Relaxed structures: VWMoMn

One point defect at a time was put into VWMoMn: V-on-Mn antisite; W-on-Mn antisite; Mo vacancy. The perfect cell has 32 atoms. Its lattice was held, and the atoms relaxed.

VWMoMn (F-43m), relaxed in SOGGA (VASP):
{"group": "F-43m", "cell": {"a": 6.002}, "sites": [["Mn", "4c", 0.25, 0.25, 0.25], ["Mo", "4d", 0.25, 0.25, 0.75], ["V", "4a", 0, 0, 0], ["W", "4b", 0, 0, 0.5]]}

VWMoMn (F-43m), relaxed in r2SCAN+rVV10 (our DFT code):
{"group": "F-43m", "cell": {"a": 6.03}, "sites": [["Mn", "4c", 0.25, 0.25, 0.25], ["Mo", "4d", 0.25, 0.25, 0.75], ["V", "4a", 0, 0, 0], ["W", "4b", 0, 0, 0.5]]}

A neutral V-on-Mn antisite in VWMoMn (F-43m), 32-atom cell, spin-polarized, relaxed in r2SCAN (our DFT code) (doubtful):
{"group": "F-43m", "cell": {"a": 12.09}, "sites": [["Mn", "4b", 0, 0, 0.5], ["Mn", "24g", 0.0004, 0.25, 0.25], ["Mo", "4c", 0.25, 0.25, 0.25], ["Mo", "4d", 0.25, 0.25, 0.75], ["Mo", "24f", 0, 0, 0.2511], ["V", "4a", 0, 0, 0], ["V", "16e", 0.1249, 0.1249, 0.6249], ["V", "16e", 0.1253, 0.1253, 0.1253], ["W", "16e", 0.1247, 0.1247, 0.3753], ["W", "16e", 0.1249, 0.1249, 0.8751]]}

A neutral V-on-Mn antisite in VWMoMn (F-43m), 32-atom cell, spin-polarized, relaxed in PBEsol (our DFT code) (doubtful):
{"group": "F-43m", "cell": {"a": 12.022}, "sites": [["Mn", "4b", 0, 0, 0.5], ["Mn", "24g", 0.0003, 0.25, 0.25], ["Mo", "4c", 0.25, 0.25, 0.25], ["Mo", "4d", 0.25, 0.25, 0.75], ["Mo", "24f", 0, 0, 0.2508], ["V", "4a", 0, 0, 0], ["V", "16e", 0.1244, 0.1244, 0.6244], ["V", "16e", 0.1259, 0.1259, 0.1259], ["W", "16e", 0.1248, 0.1248, 0.3752], ["W", "16e", 0.1257, 0.1257, 0.8743]]}

A neutral V-on-Mn antisite in VWMoMn (F-43m), 32-atom cell, spin-polarized, relaxed in SOGGA (VASP) (doubtful):
{"group": "F-43m", "cell": {"a": 12.004}, "sites": [["Mn", "4b", 0, 0, 0.5], ["Mn", "24g", 0.0003, 0.25, 0.25], ["Mo", "4c", 0.25, 0.25, 0.25], ["Mo", "4d", 0.25, 0.25, 0.75], ["Mo", "24f", 0, 0, 0.2508], ["V", "4a", 0, 0, 0], ["V", "16e", 0.1244, 0.1244, 0.6244], ["V", "16e", 0.1259, 0.1259, 0.1259], ["W", "16e", 0.1248, 0.1248, 0.3752], ["W", "16e", 0.1257, 0.1257, 0.8743]]}

A neutral V-on-Mn antisite in VWMoMn (F-43m), 32-atom cell, spin-polarized, relaxed in r2SCAN+rVV10 (our DFT code) (doubtful):
{"group": "F-43m", "cell": {"a": 12.061}, "sites": [["Mn", "4b", 0, 0, 0.5], ["Mn", "24g", 0.0004, 0.25, 0.25], ["Mo", "4c", 0.25, 0.25, 0.25], ["Mo", "4d", 0.25, 0.25, 0.75], ["Mo", "24f", 0, 0, 0.2511], ["V", "4a", 0, 0, 0], ["V", "16e", 0.1249, 0.1249, 0.6249], ["V", "16e", 0.1254, 0.1254, 0.1254], ["W", "16e", 0.1249, 0.1249, 0.3751], ["W", "16e", 0.125, 0.125, 0.875]]}

A neutral W-on-Mn antisite in VWMoMn (F-43m), 32-atom cell, spin-polarized, relaxed in r2SCAN (our DFT code) (doubtful):
{"group": "F-43m", "cell": {"a": 12.09}, "sites": [["Mn", "4b", 0, 0, 0.5], ["Mn", "24g", 0.0005, 0.25, 0.25], ["Mo", "4c", 0.25, 0.25, 0.25], ["Mo", "4d", 0.25, 0.25, 0.75], ["Mo", "24f", 0, 0, 0.252], ["V", "16e", 0.125, 0.125, 0.625], ["V", "16e", 0.1263, 0.1263, 0.1263], ["W", "4a", 0, 0, 0], ["W", "16e", 0.1245, 0.1245, 0.3755], ["W", "16e", 0.1257, 0.1257, 0.8743]]}

A neutral W-on-Mn antisite in VWMoMn (F-43m), 32-atom cell, spin-polarized, relaxed in PBEsol (our DFT code) (doubtful):
{"group": "F-43m", "cell": {"a": 12.022}, "sites": [["Mn", "4b", 0, 0, 0.5], ["Mn", "24g", 0.0003, 0.25, 0.25], ["Mo", "4c", 0.25, 0.25, 0.25], ["Mo", "4d", 0.25, 0.25, 0.75], ["Mo", "24f", 0, 0, 0.2519], ["V", "16e", 0.1243, 0.1243, 0.6243], ["V", "16e", 0.1266, 0.1266, 0.1266], ["W", "4a", 0, 0, 0], ["W", "16e", 0.1248, 0.1248, 0.3752], ["W", "16e", 0.1266, 0.1266, 0.8734]]}

A neutral W-on-Mn antisite in VWMoMn (F-43m), 32-atom cell, spin-polarized, relaxed in SOGGA (VASP) (doubtful):
{"group": "F-43m", "cell": {"a": 12.004}, "sites": [["Mn", "4b", 0, 0, 0.5], ["Mn", "24g", 0.0003, 0.25, 0.25], ["Mo", "4c", 0.25, 0.25, 0.25], ["Mo", "4d", 0.25, 0.25, 0.75], ["Mo", "24f", 0, 0, 0.2518], ["V", "16e", 0.1243, 0.1243, 0.6243], ["V", "16e", 0.1266, 0.1266, 0.1266], ["W", "4a", 0, 0, 0], ["W", "16e", 0.1248, 0.1248, 0.3752], ["W", "16e", 0.1267, 0.1267, 0.8733]]}

A neutral W-on-Mn antisite in VWMoMn (F-43m), 32-atom cell, spin-polarized, relaxed in r2SCAN+rVV10 (our DFT code) (doubtful):
{"group": "F-43m", "cell": {"a": 12.061}, "sites": [["Mn", "4b", 0, 0, 0.5], ["Mn", "24g", 0.0005, 0.25, 0.25], ["Mo", "4c", 0.25, 0.25, 0.25], ["Mo", "4d", 0.25, 0.25, 0.75], ["Mo", "24f", 0, 0, 0.252], ["V", "16e", 0.125, 0.125, 0.625], ["V", "16e", 0.1263, 0.1263, 0.1263], ["W", "4a", 0, 0, 0], ["W", "16e", 0.1246, 0.1246, 0.3754], ["W", "16e", 0.1258, 0.1258, 0.8742]]}

A neutral Mo vacancy in VWMoMn (F-43m), 32-atom cell, spin-polarized, relaxed in r2SCAN (our DFT code) (doubtful):
{"group": "F-43m", "cell": {"a": 12.09}, "sites": [["Mn", "4a", 0, 0, 0], ["Mn", "4b", 0, 0, 0.5], ["Mn", "24g", 0.0022, 0.25, 0.75], ["Mo", "4c", 0.25, 0.25, 0.25], ["Mo", "24f", 0, 0, 0.2489], ["V", "16e", 0.1242, 0.1242, 0.1242], ["V", "16e", 0.1267, 0.1267, 0.6267], ["W", "16e", 0.1245, 0.1245, 0.3755], ["W", "16e", 0.1298, 0.1298, 0.8702]]}

A neutral Mo vacancy in VWMoMn (F-43m), 32-atom cell, spin-polarized, relaxed in PBEsol (our DFT code) (doubtful):
{"group": "F-43m", "cell": {"a": 12.022}, "sites": [["Mn", "4a", 0, 0, 0], ["Mn", "4b", 0, 0, 0.5], ["Mn", "24g", 0.0026, 0.25, 0.75], ["Mo", "4c", 0.25, 0.25, 0.25], ["Mo", "24f", 0, 0, 0.2491], ["V", "16e", 0.1236, 0.1236, 0.1236], ["V", "16e", 0.1265, 0.1265, 0.6265], ["W", "16e", 0.1248, 0.1248, 0.3752], ["W", "16e", 0.1301, 0.1301, 0.8699]]}

A neutral Mo vacancy in VWMoMn (F-43m), 32-atom cell, spin-polarized, relaxed in SOGGA (VASP) (doubtful):
{"group": "F-43m", "cell": {"a": 12.004}, "sites": [["Mn", "4a", 0, 0, 0], ["Mn", "4b", 0, 0, 0.5], ["Mn", "24g", 0.0022, 0.25, 0.75], ["Mo", "4c", 0.25, 0.25, 0.25], ["Mo", "24f", 0, 0, 0.2491], ["V", "16e", 0.1236, 0.1236, 0.1236], ["V", "16e", 0.1265, 0.1265, 0.6265], ["W", "16e", 0.1248, 0.1248, 0.3752], ["W", "16e", 0.1302, 0.1302, 0.8698]]}

A neutral Mo vacancy in VWMoMn (F-43m), 32-atom cell, spin-polarized, relaxed in r2SCAN+rVV10 (our DFT code) (doubtful):
{"group": "F-43m", "cell": {"a": 12.061}, "sites": [["Mn", "4a", 0, 0, 0], ["Mn", "4b", 0, 0, 0.5], ["Mn", "24g", 0.0022, 0.25, 0.75], ["Mo", "4c", 0.25, 0.25, 0.25], ["Mo", "24f", 0, 0, 0.2489], ["V", "16e", 0.1241, 0.1241, 0.1241], ["V", "16e", 0.1268, 0.1268, 0.6268], ["W", "16e", 0.1244, 0.1244, 0.3756], ["W", "16e", 0.1299, 0.1299, 0.8701]]}
